Computed properties of KGeBiI6 (P312)

KGeBiI6 was modelled from CsGeBiBr6 (P312) by replacing Br by I, then replacing Cs by K.

Method
Structure relaxed by HSE06 in our DFT code. Also run on that structure: r2SCAN+D3(BJ) (GPAW). Relaxed separately: r2SCAN (our DFT code) and the machine-learned potential PET-OMat-S+D3(BJ).

Computing times, on virtual CPUs of a shared AMD EPYC server
Method | k-points | One run
HSE06 (our DFT code) | 4×4×3 | 91 s on 4 CPUs
HSE06 (VASP) | 2×2×2 | not given
r2SCAN (our DFT code) | 4×4×3 | 82 s on 1 CPU
r2SCAN+D3(BJ) (GPAW) | 4×4×3 | not given
MS0 (VASP) | 4×4×3 | not given
B1WC (VASP) | 2×2×2 | not given
PET-OMat-S+D3(BJ) | n/a | under 1 s on 1 CPU
One run is the wall time to compute the 9-atom cell from scratch, at fixed geometry with those k-points, plus any analysis of its bands, orbitals and charges, which differs between methods. Semilocal runs correct the energies, forces and stresses of HSE06 (VASP) for a coarse k-mesh, and a single run's time leaves them out.

Spin-orbit coupling is left out of the properties listed below, though the crystal holds Bi and I. The formation energy's elemental references include the I2 molecule.

Structure
Trigonal, P312 (No. 149), with a = 7.817 Å, c = 7.856 Å
Ge 1f (2/3, 1/3, 1/2)
I 6l (0.6355, 0.0069, 0.274)
K 1a (0, 0, 0)
Bi 1d (1/3, 2/3, 1/2)

K has 6 I at 3.59 Å; Ge has 6 I at 3.02 Å; Bi has 6 I at 3.09 Å.

Properties
Property | Method and value
Band gap (eV) | HSE06 gives 3.00, r2SCAN gives 2.60, r2SCAN+D3(BJ) gives 2.64
Formation energy (eV/atom) | HSE06 gives −0.776, r2SCAN gives −0.860, PET-OMat-S+D3(BJ) gives −0.924
Volume per atom (Å³) | HSE06 gives 46.20, r2SCAN gives 45.16, PET-OMat-S+D3(BJ) gives 42.98
Bulk modulus (GPa) | PET-OMat-S+D3(BJ) gives 14
Harmonic-mean electron mass (m_e) | HSE06 gives 0.526, r2SCAN gives 0.561
Shear modulus (GPa) | PET-OMat-S+D3(BJ) gives 4
Debye temperature from elasticity (K) | PET-OMat-S+D3(BJ) gives 88
Highest TO phonon at Γ (cm⁻¹) | PET-OMat-S+D3(BJ) gives 146

In HSE06 the gap is indirect; the conduction edge is mainly Bi p and I p.

Stability
At 0 K, PBEsol in our DFT code finds a vibration that is very soft or unstable.